Crystal record: CdHg3SeSTe2 (P3m1)

This crystal was derived from CdZn3Se2Te2 (P3m1; itself made from ZnTe by substitution) by making a 1 + 1 superlattice of Se and S (0001) planes (on the ordered crystal's own axes), then replacing Zn by Hg.

Method
The geometry is from LDA (GPAW, 550 eV cutoff) under symmetry constraints. Values from the machine-learned potential PET-OMat-S and PBE+rVV10L (VASP) follow a separate relaxation.

Computing times, on virtual CPUs of a shared server
Method | k-points | One run
LDA (GPAW) | 10×10×3 | 3.6 min on 2 CPUs
PBE+rVV10L (VASP) | 10×10×3 | not given
r2SCAN (VASP) | 10×10×3 | not given
HSE06 (VASP) | 5×5×2 | not given
PET-OMat-S | n/a | under 1 s on 1 CPU
One run is the wall time to compute the 8-atom cell from scratch, at fixed geometry with those k-points, plus any analysis of its bands, orbitals and charges, which differs between methods.

The formation energy's elemental references include the S8 molecule.

Properties
Formation energy (eV/atom): LDA gives −0.237, PET-OMat-S gives −0.222, PBE+rVV10L gives −0.189
Volume per atom (Å³): LDA gives 29.53, PET-OMat-S gives 32.73, PBE+rVV10L gives 31.95
Bulk modulus (GPa): PET-OMat-S gives 38

It has no band gap in LDA.

Stability
At 0 K, PET-OMat-S finds no imaginary vibration in a supercell of 32 atoms.

Structure
data_CdHg3SeSTe2
_symmetry_space_group_name_H-M 'P3m1'
_symmetry_Int_Tables_number 156
_cell_length_a 4.366
_cell_length_b 4.366
_cell_length_c 14.308
_cell_angle_alpha 90
_cell_angle_beta 90
_cell_angle_gamma 120
loop_
_atom_site_label
_atom_site_fract_x
_atom_site_fract_y
_atom_site_fract_z
Hg1 0.6667 0.3333 0.9975
Hg2 0.6667 0.3333 0.4854
Hg3 0 0 0.7551
S1 0 0 0.4383
Se1 0 0 0.9381
Cd1 0 0 0.2643
Te1 0.6667 0.3333 0.1912
Te2 0.6667 0.3333 0.6802

Cd has 1 S at 2.49 and 3 Te at 2.73 Å.